Relaxed structures: Cu2CdSiTe4

Shear strain was applied to Cu2CdSiTe4 between [100] and [010]. The strain is the decrease of the right angle between them, in hundredths of a radian. Only the atoms relaxed in the strained cells.

Cu2CdSiTe4 (Ama2), +2.25% shear strain between [100] and [010], relaxed in HSE06 (VASP):
{"group": "C2", "cell": {"a": 8.664, "b": 12.172, "c": 8.626, "beta": 91.29}, "sites": [["Cd", "2a", 0, 0.0079, 0], ["Cd", "2b", 0, 0.0063, 0.5], ["Cu", "2a", 0, 0.4928, 0], ["Cu", "2b", 0, 0.4943, 0.5], ["Cu", "4c", 0.2353, 0.2488, 0.2495], ["Si", "4c", 0.2429, 0.2507, 0.7498], ["Te", "4c", 0.0045, 0.8589, 0.2492], ["Te", "4c", 0.0088, 0.3758, 0.7494], ["Te", "4c", 0.2321, 0.6324, 0.0072], ["Te", "4c", 0.2334, 0.6327, 0.4927]]}

Cu2CdSiTe4 (Ama2), +2.25% shear strain between [100] and [010], relaxed in PBEsol (VASP):
{"group": "C2", "cell": {"a": 8.554, "b": 12.056, "c": 8.506, "beta": 91.29}, "sites": [["Cd", "2a", 0, 0.0073, 0], ["Cd", "2b", 0, 0.0061, 0.5], ["Cu", "2a", 0, 0.4942, 0], ["Cu", "2b", 0, 0.4947, 0.5], ["Cu", "4c", 0.2363, 0.249, 0.2493], ["Si", "4c", 0.2412, 0.2507, 0.7493], ["Te", "4c", 0.0003, 0.8582, 0.7506], ["Te", "4c", 0.0014, 0.3788, 0.7497], ["Te", "4c", 0.2304, 0.6311, 0.0015], ["Te", "4c", 0.2313, 0.6312, 0.4991]]}

Cu2CdSiTe4 (Ama2), +2.25% shear strain between [100] and [010], relaxed in r2SCAN (VASP):
{"group": "C2", "cell": {"a": 8.63, "b": 12.158, "c": 8.577, "beta": 91.29}, "sites": [["Cd", "2a", 0, 0.0073, 0], ["Cd", "2b", 0, 0.0061, 0.5], ["Cu", "2a", 0, 0.494, 0], ["Cu", "2b", 0, 0.4948, 0.5], ["Cu", "4c", 0.2359, 0.2491, 0.2494], ["Si", "4c", 0.2419, 0.2506, 0.7494], ["Te", "4c", 0.002, 0.8582, 0.2494], ["Te", "4c", 0.0044, 0.3775, 0.7496], ["Te", "4c", 0.2314, 0.6317, 0.0039], ["Te", "4c", 0.2324, 0.6318, 0.4968]]}

Cu2CdSiTe4 (Ama2), +4.5% shear strain between [100] and [010], relaxed in HSE06 (VASP):
{"group": "C2", "cell": {"a": 8.666, "b": 12.172, "c": 8.628, "beta": 92.58}, "sites": [["Cd", "2a", 0, 0.0087, 0], ["Cd", "2b", 0, 0.0054, 0.5], ["Cu", "2a", 0, 0.4922, 0], ["Cu", "2b", 0, 0.4949, 0.5], ["Cu", "4c", 0.2353, 0.2488, 0.2488], ["Si", "4c", 0.2429, 0.2507, 0.7493], ["Te", "4c", 0.0044, 0.859, 0.2484], ["Te", "4c", 0.0089, 0.3758, 0.7488], ["Te", "4c", 0.2314, 0.6323, 0.0073], ["Te", "4c", 0.234, 0.6328, 0.4928]]}

Cu2CdSiTe4 (Ama2), +4.5% shear strain between [100] and [010], relaxed in PBEsol (VASP):
{"group": "C2", "cell": {"a": 8.556, "b": 12.056, "c": 8.508, "beta": 92.58}, "sites": [["Cd", "2a", 0, 0.0078, 0], ["Cd", "2b", 0, 0.0058, 0.5], ["Cu", "2a", 0, 0.4939, 0], ["Cu", "2b", 0, 0.4948, 0.5], ["Cu", "4c", 0.2363, 0.249, 0.2485], ["Si", "4c", 0.2412, 0.2507, 0.7486], ["Te", "4c", 0.0003, 0.8583, 0.7512], ["Te", "4c", 0.0014, 0.3787, 0.7494], ["Te", "4c", 0.23, 0.631, 0.0019], ["Te", "4c", 0.2317, 0.6312, 0.4995]]}

Cu2CdSiTe4 (Ama2), +4.5% shear strain between [100] and [010], relaxed in r2SCAN (VASP):
{"group": "C2", "cell": {"a": 8.632, "b": 12.158, "c": 8.579, "beta": 92.58}, "sites": [["Cd", "2a", 0, 0.0081, 0], ["Cd", "2b", 0, 0.0056, 0.5], ["Cu", "2a", 0, 0.4936, 0], ["Cu", "2b", 0, 0.495, 0.5], ["Cu", "4c", 0.2361, 0.2491, 0.249], ["Si", "4c", 0.242, 0.2507, 0.7488], ["Te", "4c", 0.0019, 0.8583, 0.2487], ["Te", "4c", 0.0044, 0.3774, 0.7492], ["Te", "4c", 0.2308, 0.6316, 0.0041], ["Te", "4c", 0.2327, 0.6318, 0.497]]}

Cu2CdSiTe4 (Ama2), +6.75% shear strain between [100] and [010], relaxed in HSE06 (VASP):
{"group": "C2", "cell": {"a": 8.669, "b": 12.172, "c": 8.63, "beta": 93.87}, "sites": [["Cd", "2a", 0, 0.0096, 0], ["Cd", "2b", 0, 0.0047, 0.5], ["Cu", "2a", 0, 0.4914, 0], ["Cu", "2b", 0, 0.4955, 0.5], ["Cu", "4c", 0.2353, 0.2488, 0.2481], ["Si", "4c", 0.243, 0.2507, 0.7488], ["Te", "4c", 0.0044, 0.8591, 0.2475], ["Te", "4c", 0.009, 0.3758, 0.7483], ["Te", "4c", 0.2308, 0.6322, 0.0076], ["Te", "4c", 0.2346, 0.6328, 0.493]]}

Cu2CdSiTe4 (Ama2), +6.75% shear strain between [100] and [010], relaxed in PBEsol (VASP):
{"group": "C2", "cell": {"a": 8.559, "b": 12.056, "c": 8.51, "beta": 93.87}, "sites": [["Cd", "2a", 0, 0.0085, 0], ["Cd", "2b", 0, 0.0053, 0.5], ["Cu", "2a", 0, 0.4935, 0], ["Cu", "2b", 0, 0.495, 0.5], ["Cu", "4c", 0.2364, 0.2489, 0.2475], ["Si", "4c", 0.2413, 0.2507, 0.7478], ["Te", "4c", 0.0004, 0.8584, 0.7519], ["Te", "4c", 0.0013, 0.3786, 0.749], ["Te", "4c", 0.2294, 0.631, 0.0023], ["Te", "4c", 0.2321, 0.6312, 0.4999]]}

Cu2CdSiTe4 (Ama2), +6.75% shear strain between [100] and [010], relaxed in r2SCAN (VASP):
{"group": "C2", "cell": {"a": 8.635, "b": 12.158, "c": 8.582, "beta": 93.87}, "sites": [["Cd", "2a", 0, 0.0089, 0], ["Cd", "2b", 0, 0.0052, 0.5], ["Cu", "2a", 0, 0.493, 0], ["Cu", "2b", 0, 0.4952, 0.5], ["Cu", "4c", 0.2361, 0.2491, 0.2482], ["Si", "4c", 0.2421, 0.2507, 0.7481], ["Te", "4c", 0.0019, 0.8585, 0.248], ["Te", "4c", 0.0044, 0.3773, 0.7489], ["Te", "4c", 0.2303, 0.6315, 0.0045], ["Te", "4c", 0.2331, 0.6318, 0.4973]]}
